Relaxed structures from a DFT study of Bi on S's site in WS2 (P63/mmc)

They can include metastable forms and reference structures, such as a clean host or a free molecule. Learned potentials proposed many of the starting structures, and made any amorphous part.

A periodic cell (BiS35W18, charge -1), relaxed in r2SCAN+rVV10:
54
Lattice="9.5115 0 0 4.7557 8.2372 0 0 0 12.4942" pbc="T T T"
S 1.587 0.916 1.52
S 4.758 0.912 1.519
S 7.93 0.915 1.52
S 3.177 3.66 1.52
S 6.342 3.66 1.519
S 9.515 3.658 1.52
S 4.758 6.403 1.519
S 7.929 6.406 1.518
S 11.098 6.406 1.518
W 3.171 1.825 3.077
W 6.335 1.825 3.076
W 9.509 1.824 3.082
W 4.755 4.571 3.08
W 7.922 4.571 3.075
W 11.098 4.571 3.076
W 6.339 7.313 3.075
W 9.509 7.315 3.081
W 12.679 7.311 3.076
S 1.597 0.907 4.631
S 4.759 0.913 4.64
S 7.919 0.907 4.631
S 3.177 3.66 4.64
S 6.344 3.66 4.64
S 9.514 3.67 4.629
S 4.76 6.404 4.641
S 7.928 6.404 4.639
S 11.101 6.404 4.639
Bi 9.513 1.832 7.331
S 3.176 1.821 7.874
S 6.33 1.823 7.872
S 4.752 4.57 7.87
S 7.918 4.589 7.885
S 11.095 4.582 7.878
S 6.35 7.301 7.883
S 9.51 7.317 7.897
S 12.673 7.308 7.875
W 1.622 0.894 9.438
W 4.763 0.923 9.447
W 7.907 0.902 9.435
W 3.178 3.662 9.428
W 6.337 3.662 9.429
W 9.514 3.701 9.44
W 4.758 6.399 9.43
W 11.107 6.408 9.449
W 7.929 6.408 9.455
S 9.513 1.827 10.929
S 3.174 1.834 10.995
S 6.34 1.837 10.995
S 4.751 4.567 10.988
S 7.906 4.569 10.997
S 11.108 4.571 10.996
S 6.327 7.303 10.997
S 9.516 7.323 11.002
S 12.692 7.31 10.997

A periodic cell (BiS35W18, charge +1), relaxed in r2SCAN+rVV10:
54
Lattice="9.5115 0 0 4.7557 8.2372 0 0 0 12.4942" pbc="T T T"
S 1.589 0.914 1.506
S 4.759 0.914 1.504
S 7.927 0.915 1.506
S 3.18 3.662 1.506
S 6.338 3.659 1.505
S 9.516 3.662 1.503
S 4.76 6.403 1.504
S 7.931 6.407 1.505
S 11.096 6.406 1.507
W 3.173 1.828 3.059
W 6.329 1.828 3.061
W 9.507 1.825 3.059
W 4.754 4.572 3.066
W 7.917 4.571 3.057
W 11.098 4.571 3.061
W 6.337 7.311 3.059
W 9.507 7.318 3.065
W 12.678 7.311 3.058
S 1.597 0.911 4.605
S 4.756 0.918 4.622
S 7.917 0.912 4.604
S 3.176 3.663 4.621
S 6.342 3.663 4.62
S 9.512 3.667 4.6
S 4.758 6.409 4.621
S 7.928 6.409 4.619
S 11.1 6.411 4.619
Bi 9.495 1.817 7.248
S 3.172 1.834 7.864
S 6.328 1.816 7.862
S 7.937 4.54 7.89
S 4.752 4.566 7.883
S 11.104 4.561 7.878
S 6.323 7.34 7.879
S 9.509 7.316 7.88
S 12.672 7.317 7.862
W 1.618 0.941 9.443
W 4.756 0.921 9.432
W 7.913 0.912 9.419
W 3.17 3.647 9.436
W 6.348 3.633 9.423
W 4.747 6.426 9.416
W 7.933 6.408 9.419
W 11.102 6.405 9.428
W 9.547 3.691 9.465
S 9.506 1.826 10.944
S 3.175 1.829 11.006
S 6.338 1.829 10.986
S 4.762 4.585 10.959
S 7.92 4.582 10.985
S 11.115 4.59 11.008
S 6.343 7.322 10.973
S 9.504 7.318 10.981
S 12.68 7.318 10.982

A periodic cell (BiS35W18, charge +3), relaxed in r2SCAN+rVV10:
54
Lattice="9.5115 0 0 4.7557 8.2372 0 0 0 12.4942" pbc="T T T"
S 1.593 0.914 1.496
S 4.758 0.911 1.498
S 7.929 0.913 1.494
S 3.177 3.662 1.498
S 6.346 3.662 1.494
S 9.517 3.66 1.498
S 4.762 6.403 1.493
S 7.934 6.406 1.496
S 11.1 6.405 1.496
W 3.172 1.83 3.045
W 6.33 1.828 3.038
W 9.509 1.821 3.037
W 4.755 4.571 3.046
W 7.917 4.573 3.042
W 11.101 4.572 3.044
W 6.338 7.307 3.039
W 9.509 7.314 3.048
W 12.68 7.307 3.038
S 1.595 0.906 4.582
S 4.76 0.916 4.604
S 7.915 0.906 4.579
S 3.178 3.665 4.606
S 6.342 3.662 4.605
S 9.512 3.669 4.583
S 4.759 6.406 4.604
S 7.929 6.407 4.607
S 11.102 6.408 4.605
Bi 9.498 1.81 7.21
S 3.175 1.843 7.917
S 6.318 1.817 7.891
S 7.949 4.516 7.92
S 11.106 4.541 7.914
S 4.759 4.573 7.924
S 9.503 7.31 7.907
S 12.667 7.327 7.892
S 6.312 7.371 7.918
W 4.76 0.912 9.473
W 7.9 0.927 9.463
W 1.628 0.979 9.521
W 6.359 3.628 9.465
W 9.57 3.623 9.525
W 3.161 3.658 9.486
W 4.736 6.438 9.458
W 7.924 6.405 9.455
W 11.099 6.404 9.462
S 6.328 1.821 11.03
S 9.496 1.805 11.02
S 4.771 4.589 11
S 7.942 4.572 11.017
S 11.095 4.585 11.046
S 6.341 7.331 11.018
S 9.496 7.301 11.006
S 12.667 7.321 11.014
S 3.194 1.829 11.059

A periodic cell (BiS35W18, atomic moments summing to 0.9 μB), relaxed in r2SCAN+rVV10:
54
Lattice="9.5115 0 0 4.7557 8.2372 0 0 0 12.4942" pbc="T T T"
S 1.589 0.914 1.519
S 4.758 0.912 1.516
S 7.929 0.914 1.518
S 3.179 3.661 1.518
S 6.343 3.66 1.516
S 9.517 3.659 1.518
S 4.761 6.403 1.516
S 7.931 6.405 1.516
S 11.098 6.405 1.517
W 3.173 1.827 3.074
W 6.333 1.826 3.072
W 9.509 1.822 3.076
W 4.756 4.571 3.078
W 7.921 4.571 3.072
W 11.1 4.571 3.074
W 6.34 7.31 3.072
W 9.509 7.315 3.079
W 12.68 7.309 3.071
S 1.599 0.906 4.622
S 4.76 0.914 4.636
S 7.917 0.906 4.62
S 3.179 3.661 4.637
S 6.344 3.66 4.636
S 9.514 3.668 4.619
S 4.761 6.404 4.636
S 7.93 6.405 4.636
S 11.102 6.406 4.635
Bi 9.501 1.818 7.272
S 3.174 1.83 7.867
S 6.327 1.818 7.86
S 4.753 4.569 7.877
S 7.929 4.558 7.883
S 11.102 4.567 7.872
S 6.333 7.326 7.88
S 9.508 7.314 7.884
S 12.67 7.313 7.862
W 1.622 0.928 9.444
W 4.76 0.919 9.434
W 7.908 0.908 9.422
W 6.346 3.641 9.422
W 3.171 3.654 9.431
W 4.748 6.417 9.421
W 7.93 6.406 9.432
W 11.104 6.404 9.433
W 9.539 3.683 9.451
S 9.508 1.822 10.942
S 3.179 1.831 11.002
S 6.339 1.828 10.989
S 4.76 4.576 10.968
S 7.921 4.57 10.988
S 11.109 4.577 11.002
S 6.336 7.317 10.984
S 9.509 7.315 10.987
S 12.683 7.315 10.986

A periodic cell (BiS35W18, charge +2, atomic moments summing to 2.7 μB), relaxed in r2SCAN+rVV10:
54
Lattice="9.5115 0 0 4.7557 8.2372 0 0 0 12.4942" pbc="T T T"
S 1.59 0.916 1.494
S 4.758 0.913 1.496
S 7.927 0.915 1.496
S 3.176 3.662 1.492
S 6.342 3.662 1.491
S 9.515 3.661 1.494
S 4.758 6.404 1.491
S 7.93 6.408 1.494
S 11.098 6.408 1.494
W 3.171 1.83 3.045
W 6.33 1.83 3.044
W 9.507 1.823 3.042
W 4.752 4.57 3.046
W 7.915 4.572 3.042
W 11.099 4.572 3.042
W 6.334 7.309 3.042
W 9.507 7.315 3.05
W 12.68 7.309 3.044
S 1.596 0.908 4.587
S 4.758 0.917 4.605
S 7.918 0.909 4.588
S 3.176 3.665 4.604
S 6.341 3.664 4.605
S 9.513 3.673 4.584
S 4.759 6.403 4.605
S 7.927 6.406 4.604
S 11.1 6.406 4.604
Bi 9.511 1.831 7.167
S 3.152 1.827 7.889
S 6.356 1.832 7.886
S 4.756 4.574 7.901
S 7.926 4.561 7.886
S 11.087 4.555 7.887
S 6.33 7.324 7.887
S 9.507 7.315 7.881
S 12.693 7.329 7.886
W 4.762 0.919 9.434
W 3.16 3.657 9.447
W 6.366 3.656 9.445
W 4.761 6.431 9.446
W 7.93 6.408 9.443
W 11.103 6.408 9.435
W 1.588 0.91 9.473
W 7.948 0.928 9.469
W 9.508 3.661 9.475
S 3.175 1.823 11.005
S 6.338 1.819 11.003
S 9.513 1.827 11.002
S 4.759 4.578 10.983
S 7.927 4.583 11.012
S 11.091 4.58 11.006
S 6.349 7.318 11.013
S 9.512 7.32 10.984
S 12.67 7.323 11.003

A periodic cell (BiS35W18, charge +1, atomic moments summing to 1.8 μB), relaxed in r2SCAN+rVV10:
54
Lattice="9.5115 0 0 4.7557 8.2372 0 0 0 12.4942" pbc="T T T"
S 1.601 0.903 1.477
S 4.773 0.902 1.477
S 7.939 0.903 1.48
S 6.35 3.649 1.477
S 3.191 3.652 1.476
S 9.527 3.652 1.476
S 4.768 6.39 1.476
S 7.944 6.396 1.476
S 11.111 6.397 1.479
W 3.189 1.819 3.03
W 6.344 1.821 3.035
W 9.522 1.815 3.031
W 4.766 4.561 3.041
W 7.929 4.564 3.03
W 11.114 4.563 3.033
W 6.35 7.298 3.03
W 9.521 7.307 3.04
W 12.694 7.298 3.035
S 1.616 0.895 4.572
S 4.768 0.906 4.599
S 7.929 0.9 4.577
S 3.187 3.65 4.599
S 6.354 3.653 4.599
S 9.523 3.664 4.571
S 4.772 6.394 4.601
S 7.939 6.395 4.596
S 11.112 6.396 4.598
Bi 9.528 1.825 7.186
S 3.16 1.811 7.843
S 6.361 1.826 7.843
S 7.923 4.563 7.848
S 11.088 4.551 7.843
S 6.342 7.301 7.846
S 9.52 7.308 7.843
S 12.701 7.321 7.843
S 4.756 4.561 7.851
W 1.605 0.878 9.43
W 4.768 0.909 9.396
W 7.964 0.924 9.422
W 3.165 3.642 9.4
W 6.357 3.648 9.403
W 9.501 3.678 9.432
W 4.764 6.409 9.401
W 7.938 6.401 9.404
W 11.109 6.398 9.399
S 4.758 4.565 10.945
S 3.184 1.816 10.968
S 6.352 1.814 10.961
S 9.531 1.825 10.951
S 7.92 4.573 10.978
S 11.107 4.571 10.968
S 6.35 7.297 10.977
S 9.528 7.314 10.955
S 12.685 7.316 10.962

A periodic cell (BiS75W38, charge +1, atomic moments summing to 1.8 μB), relaxed in r2SCAN+rVV10:
114
Lattice="-11.0967 -8.2372 0 -12.6819 5.4914 0 -6.341 0 -12.4942" pbc="T T T"
S -15.848 -7.325 -10.921
S -23.782 -4.576 -10.9
S -20.62 -4.569 -10.917
S -17.438 -4.568 -10.924
S -14.257 -4.571 -10.915
S -25.357 -1.832 -10.905
S -22.196 -1.827 -10.899
S -19.027 -1.819 -10.91
S -15.849 -1.82 -10.909
S -12.682 -1.829 -10.9
S -9.519 -1.837 -10.907
S -23.778 0.915 -10.899
S -20.611 0.915 -10.9
S -17.437 0.916 -10.901
S -14.268 0.917 -10.899
S -11.109 0.914 -10.908
S -7.934 0.911 -10.924
S -19.023 3.651 -10.915
S -15.848 3.655 -10.905
W -17.44 -6.406 -9.372
W -14.263 -6.402 -9.36
W -19.032 -3.655 -9.365
W -15.846 -3.655 -9.364
W -7.928 -0.923 -9.362
W -9.521 1.834 -9.364
W -17.44 4.568 -9.359
W -25.367 -3.66 -9.342
W -22.197 -3.659 -9.344
W -12.681 -3.66 -9.343
W -23.78 -0.914 -9.339
W -20.61 -0.914 -9.342
W -17.439 -0.916 -9.346
W -14.267 -0.913 -9.342
W -11.097 -0.914 -9.344
W -22.195 1.829 -9.34
W -19.024 1.828 -9.344
W -15.853 1.829 -9.341
W -12.685 1.831 -9.341
S -15.849 -7.325 -7.82
S -20.607 -4.577 -7.795
S -17.44 -4.56 -7.826
S -14.272 -4.575 -7.792
S -11.099 -4.575 -7.779
S -25.371 -1.827 -7.785
S -22.195 -1.831 -7.78
S -19.024 -1.835 -7.789
S -15.853 -1.835 -7.789
S -12.681 -1.829 -7.782
S -9.509 -1.828 -7.787
S -20.608 0.915 -7.78
S -17.44 0.912 -7.782
S -14.269 0.915 -7.779
S -11.094 0.919 -7.788
S -7.939 0.91 -7.825
S -19.025 3.662 -7.792
S -15.859 3.662 -7.785
S -12.685 3.663 -7.781
Bi -17.458 -6.384 -5.197
S -14.303 -6.398 -4.587
S -11.106 -6.408 -4.618
S -22.184 -3.663 -4.616
S -19.005 -3.656 -4.601
S -12.689 -3.659 -4.608
S -9.514 -3.663 -4.611
S -15.844 -3.638 -4.603
S -20.605 -0.916 -4.614
S -17.436 -0.909 -4.606
S -14.266 -0.909 -4.612
S -11.093 -0.916 -4.608
S -7.93 -0.934 -4.596
S -4.777 -0.908 -4.586
S -19.025 1.837 -4.603
S -15.856 1.838 -4.613
S -12.673 1.832 -4.619
S -9.481 1.82 -4.593
S -14.274 4.58 -4.614
W -12.688 -7.32 -3.053
W -11.101 -4.58 -3.056
W -7.931 -4.581 -3.052
W -22.196 -1.83 -3.061
W -12.681 -1.825 -3.052
W -17.437 0.919 -3.05
W -14.263 0.924 -3.059
W -12.681 3.663 -3.062
W -20.596 -4.572 -3.049
W -14.277 -4.558 -3.04
W -17.409 -4.541 -3.021
W -19.023 -1.822 -3.044
W -15.847 -1.813 -3.041
W -9.518 -1.842 -3.04
W -6.355 -1.831 -3.031
W -11.094 0.915 -3.049
W -7.921 0.867 -3.009
W -4.771 0.906 -2.997
W -15.854 3.662 -3.047
S -14.264 -6.402 -1.476
S -11.1 -6.411 -1.5
S -22.194 -3.661 -1.504
S -19.032 -3.651 -1.481
S -12.678 -3.656 -1.494
S -9.52 -3.677 -1.491
S -6.345 -3.673 -1.489
S -15.833 -3.633 -1.468
S -20.618 -0.917 -1.495
S -17.44 -0.905 -1.488
S -14.258 -0.898 -1.492
S -11.103 -0.912 -1.491
S -7.939 -0.946 -1.458
S -4.751 -0.929 -1.466
S -15.847 1.831 -1.494
S -12.679 1.838 -1.5
S -9.516 1.835 -1.484
S -6.35 1.841 -1.493
S -14.263 4.577 -1.499

A periodic cell (BiS75W38, charge -1), relaxed in r2SCAN+rVV10:
114
Lattice="-11.0967 -8.2372 0 -12.6819 5.4914 0 -6.341 0 -12.4942" pbc="T T T"
S -15.851 -7.325 -10.926
S -23.781 -4.578 -10.913
S -20.616 -4.573 -10.921
S -17.439 -4.574 -10.926
S -14.262 -4.573 -10.921
S -25.358 -1.833 -10.916
S -22.196 -1.829 -10.91
S -19.027 -1.825 -10.916
S -15.852 -1.825 -10.917
S -12.683 -1.831 -10.91
S -9.517 -1.837 -10.916
S -23.779 0.914 -10.909
S -20.611 0.913 -10.909
S -17.439 0.912 -10.911
S -14.268 0.914 -10.912
S -11.106 0.913 -10.919
S -7.931 0.912 -10.926
S -19.025 3.651 -10.921
S -15.85 3.654 -10.917
W -17.438 -6.408 -9.367
W -14.261 -6.404 -9.364
W -25.365 -3.661 -9.351
W -19.029 -3.657 -9.364
W -15.848 -3.657 -9.364
W -7.928 -0.923 -9.364
W -9.519 1.833 -9.365
W -17.437 4.568 -9.365
W -22.196 -3.66 -9.35
W -12.68 -3.661 -9.348
W -23.779 -0.915 -9.346
W -20.61 -0.915 -9.346
W -17.438 -0.917 -9.349
W -14.267 -0.914 -9.348
W -11.097 -0.915 -9.35
W -22.195 1.829 -9.346
W -19.024 1.827 -9.349
W -15.852 1.828 -9.348
W -12.684 1.831 -9.349
S -15.842 -7.331 -7.819
S -20.609 -4.578 -7.794
S -17.439 -4.564 -7.818
S -14.27 -4.577 -7.793
S -11.098 -4.576 -7.782
S -25.368 -1.83 -7.789
S -22.195 -1.832 -7.783
S -19.025 -1.835 -7.788
S -15.852 -1.834 -7.789
S -12.681 -1.83 -7.785
S -9.51 -1.83 -7.789
S -20.608 0.914 -7.783
S -17.439 0.912 -7.785
S -14.268 0.914 -7.784
S -11.096 0.917 -7.79
S -7.939 0.908 -7.819
S -19.024 3.66 -7.793
S -15.856 3.66 -7.79
S -12.685 3.662 -7.786
Bi -17.441 -6.408 -5.126
S -14.255 -6.408 -4.608
S -11.098 -6.406 -4.617
S -22.199 -3.659 -4.614
S -12.679 -3.658 -4.615
S -9.512 -3.661 -4.616
S -19.029 -3.649 -4.608
S -15.848 -3.649 -4.606
S -20.609 -0.916 -4.615
S -17.438 -0.918 -4.607
S -14.266 -0.915 -4.613
S -11.096 -0.913 -4.608
S -7.935 -0.924 -4.606
S -4.75 -0.926 -4.607
S -19.024 1.825 -4.614
S -15.854 1.828 -4.613
S -12.685 1.831 -4.613
S -9.526 1.83 -4.605
S -14.271 4.576 -4.608
W -14.258 -4.57 -3.051
W -11.095 -4.577 -3.055
W -7.93 -4.579 -3.054
W -22.197 -1.828 -3.054
W -12.68 -1.83 -3.051
W -6.344 -1.843 -3.05
W -17.439 0.912 -3.052
W -14.269 0.914 -3.052
W -12.687 3.662 -3.052
W -12.673 -7.321 -3.044
W -20.62 -4.57 -3.05
W -17.439 -4.535 -3.036
W -19.03 -1.823 -3.043
W -15.847 -1.822 -3.042
W -9.516 -1.841 -3.044
W -11.109 0.916 -3.042
W -7.962 0.894 -3.036
W -4.722 0.893 -3.037
W -15.851 3.65 -3.043
S -14.251 -6.393 -1.482
S -11.092 -6.403 -1.49
S -22.2 -3.657 -1.49
S -19.044 -3.652 -1.481
S -15.833 -3.651 -1.481
S -12.676 -3.659 -1.49
S -9.513 -3.668 -1.488
S -6.343 -3.667 -1.49
S -20.615 -0.911 -1.489
S -17.438 -0.912 -1.485
S -14.26 -0.911 -1.486
S -11.1 -0.917 -1.486
S -7.925 -0.937 -1.481
S -4.76 -0.938 -1.481
S -15.853 1.822 -1.486
S -12.691 1.834 -1.487
S -9.53 1.843 -1.481
S -6.341 1.831 -1.541
S -14.266 4.575 -1.486

A periodic cell (BiS75W38, atomic moments summing to 0.9 μB), relaxed in r2SCAN+rVV10:
114
Lattice="-11.0967 -8.2372 0 -12.6819 5.4914 0 -6.341 0 -12.4942" pbc="T T T"
S -15.847 -7.326 -10.922
S -23.782 -4.578 -10.902
S -20.619 -4.57 -10.917
S -17.438 -4.571 -10.922
S -14.258 -4.572 -10.915
S -25.355 -1.833 -10.906
S -22.195 -1.828 -10.899
S -19.027 -1.822 -10.907
S -15.85 -1.822 -10.907
S -12.684 -1.831 -10.901
S -9.52 -1.84 -10.91
S -23.777 0.913 -10.899
S -20.611 0.911 -10.899
S -17.438 0.912 -10.9
S -14.269 0.914 -10.899
S -11.11 0.912 -10.911
S -7.933 0.91 -10.924
S -19.023 3.648 -10.916
S -15.848 3.652 -10.907
W -17.439 -6.409 -9.369
W -14.262 -6.405 -9.359
W -19.031 -3.658 -9.361
W -15.847 -3.658 -9.36
W -7.929 -0.926 -9.363
W -9.522 1.832 -9.364
W -17.439 4.567 -9.36
W -25.367 -3.662 -9.342
W -22.198 -3.661 -9.343
W -12.681 -3.661 -9.342
W -23.779 -0.916 -9.337
W -20.611 -0.916 -9.337
W -17.439 -0.918 -9.341
W -14.267 -0.916 -9.339
W -11.098 -0.916 -9.345
W -22.195 1.828 -9.339
W -19.025 1.826 -9.342
W -15.855 1.827 -9.338
W -12.686 1.83 -9.341
S -15.845 -7.329 -7.817
S -20.607 -4.581 -7.793
S -17.439 -4.567 -7.819
S -14.271 -4.579 -7.79
S -11.098 -4.576 -7.776
S -25.37 -1.83 -7.784
S -22.195 -1.834 -7.776
S -19.024 -1.839 -7.783
S -15.852 -1.837 -7.784
S -12.68 -1.831 -7.779
S -9.509 -1.828 -7.786
S -20.608 0.915 -7.777
S -17.441 0.911 -7.778
S -14.268 0.914 -7.776
S -11.094 0.917 -7.787
S -7.94 0.907 -7.822
S -19.025 3.663 -7.792
S -15.86 3.662 -7.784
S -12.685 3.661 -7.779
Bi -17.456 -6.417 -5.188
S -14.268 -6.398 -4.611
S -11.1 -6.407 -4.631
S -22.192 -3.667 -4.63
S -19.01 -3.684 -4.61
S -15.843 -3.663 -4.61
S -12.689 -3.664 -4.618
S -9.515 -3.662 -4.628
S -20.606 -0.922 -4.636
S -17.437 -0.921 -4.626
S -14.269 -0.919 -4.627
S -11.101 -0.919 -4.62
S -7.941 -0.924 -4.615
S -4.771 -0.893 -4.607
S -19.027 1.834 -4.63
S -15.858 1.835 -4.635
S -12.684 1.828 -4.631
S -9.52 1.817 -4.618
S -14.272 4.579 -4.628
W -12.676 -7.322 -3.06
W -20.614 -4.589 -3.063
W -11.094 -4.58 -3.067
W -7.928 -4.583 -3.073
W -22.192 -1.832 -3.075
W -19.024 -1.832 -3.067
W -15.849 -1.826 -3.058
W -12.684 -1.829 -3.062
W -9.522 -1.841 -3.055
W -6.354 -1.834 -3.06
W -17.44 0.915 -3.074
W -14.273 0.917 -3.074
W -11.11 0.911 -3.057
W -15.855 3.66 -3.066
W -12.685 3.66 -3.072
W -17.413 -4.558 -3.025
W -14.267 -4.576 -3.047
W -7.96 0.893 -3.038
W -4.73 0.929 -3.024
S -14.244 -6.404 -1.476
S -11.088 -6.411 -1.508
S -22.198 -3.661 -1.515
S -19.036 -3.657 -1.496
S -12.673 -3.659 -1.5
S -9.51 -3.676 -1.505
S -6.343 -3.67 -1.512
S -15.837 -3.643 -1.477
S -20.61 -0.919 -1.512
S -17.444 -0.91 -1.509
S -14.267 -0.905 -1.505
S -11.106 -0.918 -1.497
S -7.933 -0.943 -1.487
S -4.758 -0.927 -1.493
S -15.858 1.829 -1.513
S -12.696 1.834 -1.508
S -9.537 1.836 -1.489
S -6.349 1.826 -1.519
S -14.268 4.57 -1.509

A periodic cell (BiS35W18, charge +1, net moment 2 μB), relaxed in HSE06:
54
Lattice="9.5115 0 0 4.7557 8.2372 0 0 0 12.4942" pbc="T T T"
S 1.589 0.912 1.528
S 4.758 0.911 1.526
S 7.928 0.912 1.529
S 3.179 3.66 1.526
S 6.338 3.657 1.525
S 9.515 3.66 1.524
S 4.758 6.399 1.525
S 7.93 6.406 1.525
S 11.098 6.405 1.526
W 3.174 1.827 3.071
W 6.332 1.827 3.073
W 9.508 1.824 3.07
W 4.754 4.569 3.077
W 7.917 4.572 3.066
W 11.101 4.571 3.069
W 6.338 7.308 3.069
W 9.508 7.315 3.077
W 12.681 7.307 3.071
S 1.599 0.906 4.604
S 4.757 0.914 4.624
S 7.917 0.906 4.606
S 3.175 3.66 4.623
S 6.343 3.661 4.623
S 9.511 3.674 4.599
S 4.759 6.403 4.625
S 7.927 6.403 4.621
S 11.1 6.404 4.622
Bi 9.51 1.838 7.228
S 3.144 1.822 7.896
S 6.359 1.825 7.89
S 4.751 4.569 7.905
S 7.924 4.569 7.902
S 11.088 4.563 7.9
S 6.33 7.313 7.901
S 9.509 7.318 7.896
S 12.692 7.315 7.893
W 4.759 0.92 9.434
W 6.351 3.649 9.44
W 3.162 3.651 9.444
W 4.755 6.417 9.444
W 7.932 6.409 9.445
W 11.102 6.408 9.44
W 1.586 0.891 9.475
W 7.965 0.915 9.458
W 9.509 3.696 9.476
S 3.173 1.823 10.996
S 6.348 1.821 10.984
S 9.519 1.837 10.983
S 4.757 4.572 10.973
S 7.912 4.581 11.005
S 11.106 4.586 11.002
S 6.345 7.309 11.008
S 9.515 7.328 10.983
S 12.676 7.322 10.993

A periodic cell (BiS35W18, net moment 1 μB), relaxed in HSE06:
54
Lattice="9.5115 0 0 4.7557 8.2372 0 0 0 12.4942" pbc="T T T"
S 1.588 0.913 1.529
S 4.757 0.911 1.526
S 7.928 0.913 1.528
S 3.178 3.66 1.528
S 6.341 3.659 1.526
S 9.516 3.658 1.528
S 4.76 6.401 1.526
S 7.93 6.404 1.526
S 11.097 6.404 1.527
W 3.174 1.827 3.074
W 6.333 1.827 3.073
W 9.509 1.823 3.076
W 4.756 4.571 3.078
W 7.921 4.571 3.072
W 11.1 4.571 3.074
W 6.34 7.31 3.072
W 9.509 7.315 3.079
W 12.68 7.309 3.071
S 1.597 0.905 4.612
S 4.758 0.913 4.626
S 7.915 0.905 4.61
S 3.178 3.66 4.627
S 6.343 3.659 4.626
S 9.513 3.667 4.609
S 4.759 6.403 4.626
S 7.928 6.404 4.625
S 11.101 6.405 4.625
Bi 9.503 1.819 7.282
S 3.175 1.831 7.877
S 6.328 1.819 7.87
S 4.755 4.57 7.887
S 7.931 4.559 7.893
S 11.103 4.568 7.882
S 6.335 7.327 7.89
S 9.509 7.315 7.894
S 12.671 7.314 7.872
W 1.622 0.927 9.444
W 4.76 0.919 9.434
W 7.908 0.908 9.422
W 6.346 3.641 9.422
W 3.171 3.654 9.431
W 4.747 6.417 9.421
W 7.93 6.406 9.432
W 11.104 6.404 9.433
W 9.538 3.683 9.451
S 9.509 1.823 10.932
S 3.181 1.832 10.992
S 6.34 1.829 10.979
S 4.761 4.577 10.958
S 7.922 4.571 10.978
S 11.11 4.579 10.992
S 6.338 7.318 10.974
S 9.51 7.316 10.977
S 12.684 7.316 10.976

A periodic cell (BiS35W18, charge -1), relaxed in HSE06:
54
Lattice="9.5115 0 0 4.7557 8.2372 0 0 0 12.4942" pbc="T T T"
S 1.586 0.915 1.532
S 4.757 0.911 1.532
S 7.929 0.914 1.532
S 3.175 3.66 1.533
S 6.341 3.659 1.532
S 9.514 3.658 1.532
S 4.757 6.402 1.532
S 7.928 6.405 1.53
S 11.097 6.405 1.531
W 3.171 1.825 3.079
W 6.335 1.826 3.078
W 9.509 1.824 3.083
W 4.755 4.571 3.083
W 7.922 4.572 3.077
W 11.098 4.571 3.078
W 6.339 7.312 3.077
W 9.509 7.315 3.083
W 12.679 7.311 3.077
S 1.596 0.906 4.62
S 4.758 0.913 4.631
S 7.918 0.906 4.621
S 3.175 3.659 4.632
S 6.343 3.659 4.632
S 9.513 3.669 4.619
S 4.758 6.404 4.632
S 7.928 6.403 4.63
S 11.1 6.403 4.631
Bi 9.515 1.832 7.371
S 3.181 1.822 7.882
S 6.329 1.823 7.88
S 4.753 4.571 7.879
S 7.918 4.592 7.892
S 11.098 4.586 7.885
S 6.353 7.3 7.89
S 9.511 7.318 7.903
S 12.672 7.308 7.882
W 1.621 0.895 9.432
W 4.763 0.921 9.444
W 7.906 0.902 9.432
W 3.177 3.662 9.427
W 6.338 3.661 9.428
W 9.515 3.702 9.435
W 4.757 6.4 9.428
W 11.106 6.408 9.446
W 7.93 6.408 9.452
S 9.514 1.828 10.918
S 3.176 1.835 10.982
S 6.34 1.838 10.983
S 4.752 4.569 10.974
S 7.908 4.57 10.984
S 11.11 4.573 10.983
S 6.329 7.305 10.984
S 9.517 7.323 10.989
S 12.692 7.311 10.985

A periodic cell (BiS35W18, charge +1), relaxed in HSE06:
54
Lattice="9.5115 0 0 4.7557 8.2372 0 0 0 12.4942" pbc="T T T"
S 1.588 0.913 1.52
S 4.757 0.913 1.518
S 7.925 0.913 1.518
S 3.179 3.662 1.52
S 6.337 3.66 1.518
S 9.515 3.662 1.517
S 4.759 6.402 1.517
S 7.93 6.406 1.518
S 11.095 6.405 1.52
W 3.174 1.829 3.063
W 6.33 1.829 3.064
W 9.507 1.825 3.061
W 4.755 4.572 3.071
W 7.917 4.573 3.062
W 11.099 4.572 3.065
W 6.338 7.31 3.063
W 9.507 7.318 3.07
W 12.678 7.309 3.062
S 1.598 0.909 4.597
S 4.756 0.917 4.617
S 7.913 0.909 4.594
S 3.175 3.662 4.617
S 6.342 3.662 4.617
S 9.511 3.667 4.595
S 4.757 6.407 4.617
S 7.927 6.407 4.616
S 11.099 6.409 4.615
Bi 9.49 1.811 7.249
S 3.173 1.837 7.871
S 6.326 1.817 7.864
S 7.94 4.536 7.896
S 4.753 4.569 7.889
S 11.105 4.56 7.883
S 6.32 7.346 7.886
S 9.509 7.318 7.883
S 12.671 7.318 7.866
W 1.623 0.947 9.446
W 4.755 0.92 9.426
W 7.912 0.914 9.411
W 3.169 3.648 9.434
W 6.348 3.629 9.418
W 4.742 6.43 9.412
W 7.934 6.409 9.411
W 11.1 6.404 9.422
W 9.551 3.686 9.465
S 9.507 1.825 10.937
S 4.766 4.586 10.942
S 3.182 1.832 10.997
S 6.339 1.829 10.972
S 7.924 4.582 10.97
S 11.116 4.591 10.997
S 6.346 7.324 10.96
S 9.505 7.318 10.966
S 12.681 7.32 10.967
